Computed properties of Pb7Se3Te4 (R3m)

The starting structure is that of PbTe (Fm-3m), with 3/7 of the Te replaced by Se in one ordered arrangement.

Method
Structure relaxed by r2SCAN in the program VASP. Also run on that structure: the hybrid HSE06 (VASP). Relaxed separately: PBEsol (VASP).

Computing times, on virtual CPUs of a shared AMD EPYC server
Method | k-points | One run
r2SCAN (VASP) | 6×6×6 | 2.6 min on 12 CPUs
PBEsol (VASP) | 6×6×6 | 3.1 min on 6 CPUs
MS2 (VASP) | 6×6×6 | 41 min on 1 CPU
TASK (VASP) | 6×6×6 | 4 min on 6 CPUs
HSE06 (VASP) | 3×3×3 | 9.8 min on 16 CPUs
One run is the wall time to compute the 14-atom cell from scratch, at fixed geometry with those k-points, plus any analysis of its bands, orbitals and charges, which differs between methods.

Spin-orbit coupling is left out of the properties listed below, though the crystal holds Pb and Te.

Structure
data_Pb7Se3Te4
_symmetry_space_group_name_H-M 'R3m'
_symmetry_Int_Tables_number 160
_cell_length_a 4.513
_cell_length_b 4.513
_cell_length_c 77.306
_cell_angle_alpha 90
_cell_angle_beta 90
_cell_angle_gamma 120
loop_
_atom_site_label
_atom_site_fract_x
_atom_site_fract_y
_atom_site_fract_z
Se1 0 0 0.4309
Se2 0 0 0.142
Se3 0 0 0.5699
Te1 0 0 0.0004
Te2 0 0 0.7171
Te3 0 0 0.856
Te4 0 0 0.2837
Pb1 0 0 0.3588
Pb2 0 0 0.0756
Pb3 0 0 0.7865
Pb4 0 0 0.4975
Pb5 0 0 0.2144
Pb6 0 0 0.9252
Pb7 0 0 0.642

Properties
Method | Band gap (eV) | Formation energy (eV/atom) | Volume per atom (Å³) | Harmonic-mean hole mass (m_e)
r2SCAN | 0.84 | −0.577 | 32.47 | 0.16
HSE06 | 0.98 | n/a | n/a | n/a
PBEsol | 0.42 | −0.440 | 31.18 | n/a

In r2SCAN the valence edge is mainly Te p and Pb s; the conduction edge is mainly Pb p. TASK in the program VASP disagrees on the band gap, giving 1.45 eV. The tight-binding model GFN1-xTB disagrees on the volume per atom, giving 28.28 Å³.

Stability
At 0 K, the machine-learned potential MACE-MPA-0 finds no imaginary vibration in a supercell of 56 atoms.